Relaxed structures: V4AgTe8

In V4AgTe8, one Te atom in 16 (4-fold site) was replaced by S, Se or I. All runs used one cell of 26 atoms, in which the atoms and the lattice relaxed.

V4AgTe8 (I-4m2), spin-polarized, relaxed in PBEsol:
{"group": "I-4m2", "cell": {"a": 7.69, "c": 10.914}, "sites": [["Ag", "2a", 0, 0, 0], ["Te", "8i", 0, 0.2655, 0.3677], ["Te", "8i", 0, 0.28, 0.859], ["V", "8i", 0, 0.2147, 0.6071]]}

V4AgTe8 (I-4m2), spin-polarized, relaxed in HSE06:
{"group": "I-4m2", "cell": {"a": 7.845, "c": 11.103}, "sites": [["Ag", "2a", 0, 0, 0], ["Te", "8i", 0, 0.259, 0.3705], ["Te", "8i", 0, 0.28, 0.8601], ["V", "8i", 0, 0.218, 0.6089]]}

S substituting for Te (4-fold site) in V4AgTe8 (I-4m2), 1 in 16, spin-polarized, relaxed in PBEsol:
26
Lattice="5.3656 5.3656 0 5.4227 -5.4227 0.0641 -0.0639 0.0639 -10.8184" pbc="T T T"
Ag 0.181 -0.181 -10.587
V 4.006 -1.134 -9.627
V 6.5 1.36 -9.627
Te 3.855 1.51 -9.35
Te 3.893 -3.893 -9.311
Te 6.669 -1.303 -9.315
S 1.575 -1.575 -9.193
Te 3.873 -1.517 -6.91
Te 1.415 1.483 -6.864
Te 6.883 1.493 -6.91
Te 3.883 3.951 -6.864
V 1.149 -1.149 -6.738
V 4.25 -4.25 -6.55
Ag 5.381 -0.015 -5.351
V 1.12 1.166 -4.261
V 4.199 4.246 -4.261
Te 1.431 -1.431 -4.072
Te 3.947 -3.947 -3.947
Te 3.844 1.522 -3.854
Te 6.895 -1.53 -3.805
Te 6.844 -3.92 -1.413
Te 9.286 -1.479 -1.413
Te 3.918 -1.413 -1.442
Te 6.778 1.447 -1.442
V 6.52 -1.154 -1.089
V 4.178 1.188 -1.118

S substituting for Te (4-fold site) in V4AgTe8 (I-4m2), 1 in 16, spin-polarized, relaxed in r2SCAN:
26
Lattice="5.4971 5.4971 0 5.5599 -5.5599 0.0864 -0.0864 0.0864 -11.0445" pbc="T T T"
Ag 0.155 -0.155 -10.822
V 4.044 -1.176 -9.805
V 6.673 1.453 -9.805
Te 3.979 1.518 -9.561
Te 3.976 -3.976 -9.488
Te 6.769 -1.272 -9.538
S 1.576 -1.576 -9.389
Te 3.962 -1.554 -7.037
Te 1.41 1.484 -6.978
Te 7.051 1.535 -7.037
Te 4.013 4.087 -6.978
V 1.183 -1.183 -6.898
V 4.337 -4.337 -6.687
Ag 5.505 -0.008 -5.459
V 1.16 1.224 -4.324
V 4.273 4.337 -4.324
Te 1.417 -1.417 -4.176
Te 4.08 -4.08 -4.036
Te 7.057 -1.559 -3.891
Te 3.935 1.562 -3.939
Te 7.021 -4.007 -1.407
Te 9.504 -1.524 -1.407
Te 4.043 -1.415 -1.427
Te 6.912 1.455 -1.427
V 6.694 -1.197 -1.121
V 4.263 1.234 -1.146

Se substituting for Te (4-fold site) in V4AgTe8 (I-4m2), 1 in 16, spin-polarized, relaxed in PBEsol:
26
Lattice="5.3834 5.3834 0 5.4383 -5.4383 0.0451 -0.045 0.045 -10.8549" pbc="T T T"
Ag 0.096 -0.096 -10.715
V 4.119 -1.143 -9.67
V 6.527 1.264 -9.67
Te 6.754 -1.371 -9.371
Te 3.899 1.485 -9.394
Te 3.897 -3.897 -9.335
Se 1.547 -1.547 -9.27
Te 3.889 -1.524 -6.942
Te 1.423 1.467 -6.877
Te 6.908 1.495 -6.942
Te 3.916 3.96 -6.877
V 1.156 -1.156 -6.684
V 4.264 -4.264 -6.576
Ag 5.401 -0.017 -5.386
V 1.135 1.167 -4.271
V 4.217 4.248 -4.271
Te 3.972 -3.972 -3.969
Te 1.436 -1.436 -4.044
Te 3.868 1.516 -3.874
Te 6.92 -1.536 -3.845
Te 6.896 -3.925 -1.457
Te 9.309 -1.513 -1.457
Te 3.947 -1.433 -1.438
Te 6.816 1.436 -1.438
V 6.552 -1.169 -1.116
V 4.213 1.171 -1.133

Se substituting for Te (4-fold site) in V4AgTe8 (I-4m2), 1 in 16, spin-polarized, relaxed in r2SCAN:
26
Lattice="5.5132 5.5132 0 5.5728 -5.5728 0.0634 -0.0634 0.0634 -11.0902" pbc="T T T"
Ag 0.08 -0.08 -10.951
V 4.176 -1.177 -9.848
V 6.69 1.337 -9.848
Te 6.863 -1.35 -9.603
Te 4.015 1.498 -9.622
Te 3.981 -3.981 -9.525
Se 1.56 -1.56 -9.474
Te 3.98 -1.557 -7.073
Te 7.07 1.533 -7.073
Te 1.416 1.469 -6.998
Te 4.044 4.097 -6.998
V 1.195 -1.195 -6.851
V 4.346 -4.346 -6.723
Ag 5.527 -0.014 -5.494
V 1.175 1.222 -4.343
V 4.292 4.338 -4.343
Te 1.425 -1.425 -4.159
Te 4.102 -4.102 -4.069
Te 3.958 1.555 -3.968
Te 7.081 -1.568 -3.932
Te 7.063 -4.017 -1.462
Te 9.531 -1.55 -1.462
Te 4.074 -1.432 -1.422
Te 6.945 1.439 -1.422
V 6.727 -1.214 -1.153
V 4.292 1.222 -1.174

Se substituting for Te (4-fold site) in V4AgTe8 (I-4m2), 1 in 16, spin-polarized, relaxed in HSE06 (doubtful: the cells may differ in a second way, such as a distortion that only some of them made, so their differences needn't come from the stated change):
26
Lattice="5.4941 5.4941 0 5.6115 -5.6115 0.1373 -0.1372 0.1372 -11.1599" pbc="T T T"
Ag 0.093 -0.093 -11.071
V 4.036 -1.292 -9.783
V 6.786 1.458 -9.783
Te 4.043 1.452 -9.749
Te 6.803 -1.309 -9.632
Te 4.067 -4.067 -9.471
Se 1.489 -1.489 -9.44
Te 3.925 -1.58 -7.008
Te 1.385 1.501 -7.032
Te 7.074 1.569 -7.008
Te 3.994 4.109 -7.032
V 1.144 -1.144 -6.844
V 4.355 -4.355 -6.7
Ag 5.529 -0.034 -5.465
V 6.719 -4.374 -4.246
V 9.869 -1.224 -4.246
Te 1.377 -1.377 -4.128
Te 3.88 1.614 -4.097
Te 4.089 -4.089 -4.035
Te 7.087 -1.593 -3.883
Te 6.984 -4.035 -1.468
Te 9.529 -1.49 -1.468
Te 4.093 -1.364 -1.389
Te 6.858 1.401 -1.389
V 4.145 1.349 -1.342
V 6.748 -1.253 -1.097

I substituting for Te (4-fold site) in V4AgTe8 (I-4m2), 1 in 16, spin-polarized, relaxed in PBEsol:
26
Lattice="5.462 5.462 0 5.4526 -5.4526 0.0075 -0.0075 0.0075 -10.9357" pbc="T T T"
V 4.288 -1.167 -9.746
V 6.629 1.174 -9.746
I 1.458 -1.458 -9.456
Te 6.897 -1.435 -9.49
Te 4.013 1.449 -9.481
Te 3.91 -3.91 -9.369
Te 3.926 -1.532 -6.987
Te 6.994 1.536 -6.987
Te 1.449 1.448 -6.896
Te 4.014 4.013 -6.896
V 4.288 -4.288 -6.622
V 1.175 -1.175 -6.622
Ag 5.454 0.008 -5.474
V 1.182 1.179 -4.29
V 4.283 4.28 -4.29
Te 4.018 -4.018 -4.006
Te 1.441 -1.441 -4.015
Te 6.979 -1.517 -3.93
Te 3.937 1.525 -3.918
Te 1.551 1.532 -1.55
Te 3.93 3.912 -1.55
Te 4.029 -1.449 -1.438
Te 6.911 1.434 -1.438
V 6.637 -1.175 -1.176
V 4.296 1.166 -1.159
Ag 5.359 -5.359 -0.085

I substituting for Te (4-fold site) in V4AgTe8 (I-4m2), 1 in 16, spin-polarized, relaxed in r2SCAN:
26
Lattice="5.5984 5.5984 0 5.5815 -5.5815 -0.0033 0.0034 -0.0034 -11.2102" pbc="T T T"
V 4.386 -1.232 -9.964
V 6.831 1.212 -9.964
Te 7.048 -1.449 -9.785
Te 4.162 1.436 -9.764
I 1.481 -1.481 -9.716
Te 4.016 -4.016 -9.616
Te 4.034 -1.565 -7.158
Te 7.164 1.564 -7.158
Te 1.453 1.441 -7.025
Te 4.157 4.146 -7.025
V 4.376 -4.376 -6.813
V 1.235 -1.235 -6.802
Ag 5.59 0.009 -5.615
V 1.241 1.23 -4.375
V 4.369 4.358 -4.375
Te 4.156 -4.156 -4.154
Te 1.438 -1.438 -4.143
Te 7.148 -1.549 -4.041
Te 4.047 1.552 -4.024
Te 1.589 1.564 -1.588
Te 4.035 4.009 -1.588
Te 4.17 -1.445 -1.44
Te 7.044 1.428 -1.44
V 6.825 -1.227 -1.245
V 4.387 1.211 -1.209
Ag 5.451 -5.451 -0.133
